Relaxed structures: MoPt4Ni3

One point defect at a time was put into MoPt4Ni3: Ni vacancy (next to 4 Mo and 8 Pt); Pt-on-Ni antisite (next to 4 Ni and 8 Pt). The perfect cell has 32 atoms. Its lattice was held, and the atoms relaxed.

A neutral Ni vacancy (next to 4 Mo and 8 Pt) in MoPt4Ni3 (C2/m), 32-atom cell, spin-polarized, relaxed in PBEsol (doubtful: it relaxed to a cell whose proportions differ from the given one's by over 8%):
{"group": "C2/m", "cell": {"a": 10.776, "b": 10.776, "c": 7.835, "beta": 110.11}, "sites": [["Mo", "4g", 0, 0.2521, 0], ["Mo", "4i", 0.2479, 0.5, 0.9994], ["Ni", "2a", 0, 0, 0], ["Ni", "4e", 0.25, 0.25, 0], ["Ni", "4i", 0.1234, 0.5, 0.4941], ["Ni", "4i", 0.1241, 0, 0.4957], ["Ni", "8j", 0.126, 0.2502, 0.5041], ["Pt", "8j", 0.0613, 0.3762, 0.7503], ["Pt", "8j", 0.0623, 0.1252, 0.748], ["Pt", "8j", 0.1861, 0.3762, 0.2492], ["Pt", "8j", 0.1882, 0.1253, 0.2524]]}

A neutral Pt-on-Ni antisite (next to 4 Ni and 8 Pt) in MoPt4Ni3 (C2/m), 32-atom cell, spin-polarized, relaxed in r2SCAN:
32
Lattice="0 -7.6548 0 7.6548 0 0 1.9137 -1.9137 7.4481" pbc="T T T"
Mo 0.007 -7.64 0.012
Mo 3.82 -7.647 0.009
Ni 1.901 -5.729 0.007
Mo 3.813 -3.834 0.012
Ni 5.72 -1.893 0.019
Pt 7.652 -5.765 1.846
Pt 1.937 -3.824 1.846
Pt 5.723 -3.829 1.806
Pt 7.656 -1.896 1.806
Pt 1.923 -7.655 1.869
Pt 5.734 -7.654 1.893
Pt 3.828 -5.75 1.869
Pt 3.826 -1.906 1.893
Ni 5.757 -5.759 3.677
Ni 1.9 -5.727 3.67
Ni 1.931 -1.93 3.677
Ni 5.716 -1.889 3.681
Ni 3.826 -7.653 3.774
Ni 7.665 -7.684 3.775
Ni 3.857 -3.837 3.775
Pt 7.642 -3.815 3.753
Pt 1.922 -7.651 5.533
Pt 3.824 -5.75 5.533
Pt 5.73 -7.65 5.597
Pt 7.654 -5.754 5.629
Pt 1.927 -3.827 5.629
Pt 5.721 -3.825 5.619
Pt 3.822 -1.902 5.597
Pt 7.653 -1.893 5.619
Ni 7.666 -7.672 7.434
Mo 1.931 -5.758 7.428
Ni 3.845 -3.839 7.434

A neutral Pt-on-Ni antisite (next to 4 Ni and 8 Pt) in MoPt4Ni3 (C2/m), 32-atom cell, spin-polarized, relaxed in PBEsol (doubtful: it relaxed to a cell whose proportions differ from the given one's by over 8%):
32
Lattice="0 -7.6194 0 7.6194 0 0 1.9049 -1.9049 7.357" pbc="T T T"
Mo 3.8 -7.609 0.015
Ni 5.711 -5.717 0.001
Ni 1.907 -1.901 0.001
Ni 5.711 -1.901 0.005
Pt 7.62 -5.739 1.818
Pt 1.93 -3.81 1.818
Pt 5.69 -3.81 1.81
Pt 7.619 -1.881 1.81
Pt 1.912 -7.619 1.87
Pt 5.708 -7.619 1.861
Pt 3.809 -5.722 1.87
Pt 3.81 -1.898 1.861
Ni 1.902 -5.711 3.645
Ni 5.717 -5.713 3.645
Ni 1.903 -1.908 3.645
Ni 5.714 -1.905 3.645
Ni 3.817 -7.627 3.709
Ni 7.612 -7.627 3.712
Ni 3.818 -3.802 3.712
Pt 7.613 -3.803 3.7
Pt 1.912 -7.618 5.483
Pt 5.707 -7.62 5.502
Pt 3.808 -5.722 5.483
Pt 7.621 -5.74 5.537
Pt 1.93 -3.812 5.537
Pt 3.81 -1.898 5.502
Pt 5.69 -3.809 5.553
Pt 7.619 -1.88 5.553
Mo 1.916 -5.726 7.346
Mo 1.915 -9.515 7.356
Ni 3.812 -7.622 7.354
Mo 5.705 -5.725 7.356
